Relaxed structures: TiO2

In TiO2, every Ti atom was replaced by Si or V. Each began in the structure of TiO2, and the atoms and the lattice relaxed within its symmetry.

SiO2 (C2/m), relaxed in PBEsol (VASP):
{"group": "C2/m", "cell": {"a": 10.595, "b": 3.464, "c": 6.173, "beta": 105.49}, "sites": [["O", "4i", 0.065, 0, 0.3803], ["O", "4i", 0.121, 0, 0.9769], ["O", "4i", 0.141, 0.5, 0.6939], ["O", "4i", 0.2231, 0.5, 0.2982], ["Si", "4i", 0.1055, 0, 0.7017], ["Si", "4i", 0.1855, 0, 0.2417]]}

VO2 (C2/m), held on the lattice of TiO2, spin-polarized, relaxed in PBEsol (VASP):
{"group": "C2/m", "cell": {"a": 12.176, "b": 3.734, "c": 6.537, "beta": 106.96}, "sites": [["O", "4i", 0.0585, 0, 0.369], ["O", "4i", 0.1384, 0.5, 0.7035], ["O", "4i", 0.1389, 0, 0.0066], ["O", "4i", 0.2342, 0.5, 0.3409], ["V", "4i", 0.1009, 0, 0.7022], ["V", "4i", 0.195, 0, 0.277]]}
